Relaxed structures: CuGaSe2

In CuGaSe2, one Se atom in 16 was replaced by S, As or Bi. All runs used one cell of 32 atoms, in which the atoms and the lattice relaxed.

S substituting for Se in CuGaSe2 (I-42d), 1 in 16, relaxed in r2SCAN:
32
Lattice="5.5906 -5.5951 0.0043 5.5906 5.5951 0.0043 0.0085 5.5951 11.0504" pbc="T T T"
Ga 2.805 -2.78 0.025
Cu 5.584 -0.002 0.034
Se 6.957 -1.419 1.412
Se 4.19 1.406 1.402
Se 9.819 1.412 1.413
Se 6.959 4.219 1.401
Ga 2.766 0.026 2.804
Ga 8.388 -0.002 2.766
Cu 5.585 2.803 2.772
Cu 5.684 -2.885 2.866
Se 4.206 -1.416 4.137
S 1.401 1.358 4.145
Se 6.991 1.423 4.149
Se 4.186 4.179 4.157
Cu 2.709 2.711 5.428
Ga 5.594 -0.002 5.532
Cu 8.398 2.803 5.527
Ga 5.626 5.621 5.49
Se 4.163 1.412 6.885
Se 1.435 4.176 6.883
Se 7.024 4.219 6.898
Se 4.203 7.001 6.892
Ga 5.587 2.816 8.269
Cu 2.809 5.593 8.26
Cu 8.393 5.616 8.299
Ga 5.607 8.397 8.298
Se 6.995 1.386 9.644
Se 4.2 4.23 9.672
Se 9.791 4.226 9.677
Se 6.996 6.981 9.705
Cu 5.598 0.021 11.049
Ga 8.384 2.802 11.051

S substituting for Se in CuGaSe2 (I-42d), 1 in 16, relaxed in PBEsol:
32
Lattice="5.5539 -5.5577 0.0041 5.5539 5.5577 0.0041 0.0081 5.5577 11.0199" pbc="T T T"
Ga 2.787 -2.761 0.026
Cu 5.547 -0.004 0.035
Se 6.886 -1.412 1.408
Se 4.187 1.397 1.397
Se 9.78 1.403 1.41
Se 6.889 4.192 1.397
Ga 2.749 0.028 2.797
Ga 8.333 -0.003 2.758
Cu 5.547 2.786 2.765
Cu 5.647 -2.866 2.857
Se 4.181 -1.432 4.124
S 1.392 1.374 4.133
Se 6.945 1.438 4.138
Se 4.156 4.125 4.147
Cu 2.69 2.692 5.414
Ga 5.558 -0.003 5.517
Cu 8.344 2.786 5.51
Ga 5.588 5.585 5.475
Se 4.111 1.403 6.865
Se 1.451 4.146 6.863
Se 7.002 4.192 6.878
Se 4.15 6.955 6.874
Ga 5.55 2.797 8.245
Cu 2.79 5.554 8.236
Cu 8.337 5.579 8.276
Ga 5.57 8.341 8.276
Se 6.949 1.352 9.615
Se 4.173 4.226 9.645
Se 9.726 4.223 9.65
Se 6.95 6.91 9.68
Cu 5.562 0.022 11.019
Ga 8.329 2.783 11.019

As substituting for Se in CuGaSe2 (I-42d), 1 in 16, relaxed in r2SCAN:
32
Lattice="5.593 -5.5894 -0.0088 5.593 5.5894 -0.0088 -0.0173 5.5894 11.1577" pbc="T T T"
Ga 2.814 2.779 0.005
Ga 8.384 2.783 -0.009
Cu 5.591 5.564 0.008
Se 6.977 -1.385 1.364
Se 4.228 1.372 1.378
Se 9.815 1.386 1.388
Se 6.981 4.176 1.389
Cu 5.605 -2.788 2.777
Ga 8.395 -0.014 2.797
Ga 2.723 0.073 2.832
Cu 5.574 2.798 2.772
Se 4.176 -1.427 4.161
Se 6.985 1.415 4.173
As 1.392 1.532 4.182
Se 4.201 4.163 4.194
Ga 5.574 -0.014 5.549
Ga 5.653 5.663 5.523
Cu 2.772 2.801 5.578
Cu 8.396 2.798 5.575
Se 4.155 1.386 6.959
Se 1.4 4.204 6.991
Se 6.989 4.176 6.958
Se 4.149 6.961 6.977
Cu 8.378 5.564 8.339
Ga 5.563 8.369 8.35
Ga 5.586 2.783 8.355
Cu 2.779 5.59 8.39
Se 9.773 4.206 9.748
Se 6.986 6.955 9.729
Se 6.966 1.365 9.775
Se 4.18 4.195 9.756
Cu 5.58 5.59 11.123

As substituting for Se in CuGaSe2 (I-42d), 1 in 16, relaxed in PBEsol:
32
Lattice="5.5548 -5.551 -0.008 5.5548 5.551 -0.008 -0.0157 5.551 11.1324" pbc="T T T"
Ga 2.796 2.759 0.008
Ga 8.325 2.761 -0.009
Cu 5.554 5.524 0.009
Se 6.905 -1.374 1.362
Se 4.224 1.359 1.379
Se 9.772 1.375 1.385
Se 6.911 4.147 1.389
Cu 5.556 -2.76 2.76
Ga 8.339 -0.015 2.794
Ga 2.702 0.075 2.827
Cu 5.537 2.776 2.768
Se 4.144 -1.441 4.149
Se 6.938 1.43 4.165
As 1.383 1.553 4.173
Se 4.176 4.11 4.188
Ga 5.536 -0.015 5.536
Ga 5.618 5.626 5.51
Cu 2.764 2.791 5.577
Cu 8.338 2.776 5.562
Se 4.103 1.375 6.945
Se 6.964 4.146 6.94
Se 1.415 4.177 6.975
Se 4.097 6.91 6.958
Ga 5.55 2.761 8.339
Cu 8.321 5.524 8.32
Ga 5.524 8.31 8.329
Cu 2.76 5.552 8.373
Se 4.152 4.189 9.735
Se 9.707 4.2 9.727
Se 6.939 6.882 9.704
Se 6.92 1.331 9.758
Cu 5.544 5.552 11.096

Bi substituting for Se in CuGaSe2 (I-42d), 1 in 16, relaxed in r2SCAN:
32
Lattice="5.6272 -5.6242 -0.0214 5.6272 5.6242 -0.0214 -0.0422 5.6242 11.2579" pbc="T T T"
Ga 2.852 2.783 -0.005
Cu 5.623 5.558 0.01
Se 7.054 -1.352 1.306
Se 4.301 1.365 1.33
Se 9.857 1.373 1.347
Se 7.034 4.137 1.347
Cu 5.457 -2.601 2.586
Ga 2.783 0.013 2.731
Ga 8.44 -0.001 2.806
Cu 5.612 2.792 2.776
Se 4.171 -1.432 4.209
Se 7.018 1.412 4.195
Bi 1.391 1.695 4.216
Se 4.239 4.192 4.203
Ga 5.597 -0.001 5.584
Cu 8.425 2.792 5.614
Ga 5.627 5.637 5.681
Cu 2.952 3.023 5.826
Se 4.179 1.373 7.043
Se 7.003 4.137 7.043
Se 1.356 4.272 7.105
Se 4.109 6.989 7.082
Cu 8.413 5.558 8.38
Ga 5.557 8.407 8.416
Ga 5.612 2.756 8.467
Cu 2.76 5.624 8.528
Se 7.015 6.979 9.74
Se 4.184 4.186 9.835
Se 9.811 4.213 9.813
Se 6.98 1.355 9.907
Cu 5.607 5.624 11.142
Ga 8.382 8.38 11.181

Bi substituting for Se in CuGaSe2 (I-42d), 1 in 16, relaxed in PBEsol:
32
Lattice="5.5839 -5.5819 -0.0202 5.5839 5.5819 -0.0202 -0.0395 5.5819 11.2478" pbc="T T T"
Ga 2.829 2.761 -0.001
Cu 5.577 5.513 0.013
Se 6.975 -1.335 1.306
Se 4.294 1.352 1.333
Se 9.808 1.362 1.349
Se 6.952 4.102 1.349
Cu 5.411 -2.574 2.577
Ga 2.762 0.009 2.723
Ga 8.377 0.001 2.808
Cu 5.569 2.768 2.776
Se 4.135 -1.448 4.207
Se 6.965 1.43 4.193
Bi 1.381 1.703 4.213
Se 4.211 4.134 4.199
Ga 5.554 0.001 5.578
Cu 8.362 2.768 5.609
Ga 5.585 5.591 5.682
Cu 2.935 3.008 5.829
Se 4.122 1.362 7.037
Se 6.978 4.102 7.036
Se 1.371 4.247 7.1
Se 4.052 6.934 7.072
Cu 8.353 5.513 8.373
Ga 5.517 8.343 8.407
Ga 5.57 2.732 8.462
Cu 2.739 5.587 8.524
Se 6.965 6.901 9.727
Se 4.153 4.182 9.827
Se 9.737 4.205 9.807
Se 6.926 1.319 9.906
Cu 5.567 5.587 11.129
Ga 8.321 8.314 11.171
